Ta3IrO8 (P2/m)

Ta3IrO8 was built from Ta3NbO8 (P2/m; itself made from TaO2 by substitution) by replacing Nb by Ir.

PBE: plane-wave DFT (VASP), gave the structure
PET-OMat-S: machine-learned potential, relaxed for itself
r2SCAN: meta-GGA DFT (VASP), at the PBE geometry

Computing times, on virtual CPUs of a shared server
Method | k-points | One run
PBE (VASP) | 7×12×4 | 4.8 min on 2 CPUs
r2SCAN (VASP) | 7×12×4 | 1.9 min on 16 CPUs
PET-OMat-S | n/a | under 1 s on 1 CPU
One run is the wall time to compute the 12-atom cell from scratch, at fixed geometry with those k-points, plus any analysis of its bands, orbitals and charges, which differs between methods.

The density of states is a broadened average over interpolated bands, and can be 20% or more from the value at the Fermi level itself. The orbitals' densities at the program's own Fermi level add up to more than the PBE density of states. Two such values in three are over 10% too low, and some by half.

Monoclinic, P2/m (No. 10), with a = 4.843 Å, b = 3.045 Å, c = 9.671 Å, β = 90.5°
O 2n (0.304, 1/2, 0.350), 2n (0.705, 1/2, 0.146), 2m (0.205, 0, 0.102), 2m (0.198, 0, 0.602)
Ir 1f (0, 1/2, 1/2)
Ta 1b (0, 1/2, 0), 2m (0.510, 0, 0.260)

Formation energy (eV/atom): PBE gives −2.205
Volume per atom (Å³): PBE gives 11.89, PET-OMat-S gives 11.86
Bulk modulus (GPa): PET-OMat-S gives 233
Density of states within 0.4 eV of E_F (states/eV per atom): PBE gives 0.33, r2SCAN gives 0.29

It has no band gap in PBE, and the states at the Fermi level are mainly Ta d.

At 0 K, PET-OMat-S finds it unstable, with imaginary vibration in a supercell of 48 atoms (down to 80i cm⁻¹).